Computed properties of Zr2PdNiMn2In2 (P-4m2)

This crystal was modelled from Zr2PdNiCu2In2 (P-4m2) by replacing Cu by Mn.

We optimised the atoms and lattice with plane-wave r2SCAN, keeping the symmetry. For comparison we relaxed it with the hybrid HSE06 and PBEsol.

Computing times, on virtual CPUs of a shared AMD EPYC server
Method | k-points | One run
r2SCAN | 8×8×6 | 3.6 min on 1 CPU
PBEsol | 8×8×6 | 1.9 min on 1 CPU
r2SCAN+rVV10 | 8×8×6 | 3.6 min on 2 CPUs
HSE06 | 7×7×5 | 1.7 min on 12 CPUs
PBEsol+DMFT (w2dynamics) | 8×8×6 | not given
One run is the wall time to compute the 8-atom cell from scratch, at fixed geometry with those k-points, plus any analysis of its bands, orbitals and charges, which differs between methods. DMFT's k-points and times are for primitive cells, which can have fewer atoms, and one run covers its bands and all the iterations of its loop.

A machine-learned potential finds that this structure, once disturbed, distorts and gains at least 29 meV per atom. r2SCAN tends to overstate a metal's moments. The formation energy's elemental references include antiferromagnetic fcc Mn. HSE06 tends to make a metal's bands too wide and its moments too large, so a GGA is often nearer to measurement. Bulk Zr2PdNiMn2In2 was computed with parallel spins. At its relaxed geometry under PBEsol, one antiparallel start ends about 20 meV per magnetic atom lower, so the moment, gap and stability given are not the ground state's. That test may not hold for r2SCAN, which finds much larger moments.

data_Zr2PdNiMn2In2
_symmetry_space_group_name_H-M 'P-4m2'
_symmetry_Int_Tables_number 115
_cell_length_a 4.634
_cell_length_b 4.634
_cell_length_c 6.492
_cell_angle_alpha 90
_cell_angle_beta 90
_cell_angle_gamma 90
loop_
_atom_site_label
_atom_site_fract_x
_atom_site_fract_y
_atom_site_fract_z
Ni1 0 0 0
Mn1 0.5 0.5 0
Mn2 0 0 0.5
Zr1 0 0.5 0.2345
Pd1 0.5 0.5 0.5
In1 0.5 0 0.2438

Property | Method and value
Formation energy (eV/atom) | r2SCAN gives −0.289, HSE06 gives −0.312, PBEsol gives −0.178
Spin moment per atom (μB) | r2SCAN gives 1.09, HSE06 gives 1.16, PBEsol gives 0.75
Volume per atom (Å³) | r2SCAN gives 17.42, HSE06 gives 17.67, PBEsol gives 16.44
Bulk modulus (GPa) | PBEsol gives 114

It has no band gap in r2SCAN, and the states at the Fermi level are mainly Mn d and Zr d. It has none in HSE06 either. Dynamical mean-field theory (PBEsol+DMFT in w2dynamics; U = 6 eV and J = 0.76 eV on Mn d; U = 8.5 eV and J = 0.93 eV on Ni d; U = 5.1 eV and J = 0.7 eV on Pd d) describes the paramagnet at 600 K. Such results depend on U and J. The paramagnet is a bad metal, in which d electrons of Mn scatter too strongly to form quasiparticles, so it has no mass enhancement. It has unscreened d moments of up to 3.5 μB.

At 0 K, r2SCAN finds it unstable in this magnetic order, though PBEsol finds no imaginary vibration at the zone centre.